Hexagonal Mg4Pt2GaSi from first principles

The starting structure is a calculated one from the Open Quantum Materials Database.

Method
We optimised the atoms and lattice with plane-wave r2SCAN in our DFT code, keeping the symmetry. For comparison we relaxed it with PBEsol (our DFT code) and the machine-learned potential MACE-MPA-0.

Computing times, on virtual CPUs of a shared AMD EPYC server
Method | k-points | One run
r2SCAN (our DFT code) | 11×11×5 | 85 s on 1 CPU
r2SCAN (VASP) | 11×11×5 | not given
PBEsol (our DFT code) | 11×11×5 | 51 s on 1 CPU
r2SCAN+SOC (our DFT code) | 11×11×5 | 91 s on 2 CPUs
v2-sregTM (VASP) | 11×11×5 | not given
HSE06 (our DFT code) | 10×10×5 | 76 s on 8 CPUs
MACE-MPA-0 | n/a | under 1 s on 1 CPU
One run is the wall time to compute the 8-atom cell from scratch, at fixed geometry with those k-points, plus any analysis of its bands, orbitals and charges, which differs between methods.

The density of states is a broadened average over interpolated bands, and can be 20% or more from the value at the Fermi level itself.

Structure
The crystal is hexagonal (P-6m2). Its primitive cell in POSCAR format:
Mg4Pt2GaSi
1.0
2.1566 -3.7353 0
2.1566 3.7353 0
0 0 8.5753
Mg Si Ga Pt
4 1 1 2
Direct
0 0 0.3319
0 0 0.6681
0.6667 0.3333 0.1634
0.6667 0.3333 0.8366
0.3333 0.6667 0.5
0.3333 0.6667 0
0 0 0
0.6667 0.3333 0.5

Stability
At 0 K, PBEsol finds no imaginary vibration at the zone centre.

Properties
Property | Method and value
Formation energy (eV/atom) | r2SCAN gives −0.696, PBEsol gives −0.654, MACE-MPA-0 gives −0.637
Volume per atom (Å³) | r2SCAN gives 17.27, PBEsol gives 17.15, MACE-MPA-0 gives 17.40
Bulk modulus (GPa) | PBEsol gives 102, MACE-MPA-0 gives 95
Density of states at E_F (states/eV per atom) | r2SCAN gives 0.15, PBEsol gives 0.16
Shear modulus (GPa) | PBEsol gives 62, MACE-MPA-0 gives 52
Debye temperature from elasticity (K) | PBEsol gives 378, MACE-MPA-0 gives 348
Highest phonon at Γ (cm⁻¹) | PBEsol gives 330, MACE-MPA-0 gives 321

It has no band gap in r2SCAN. It has none in HSE06 either.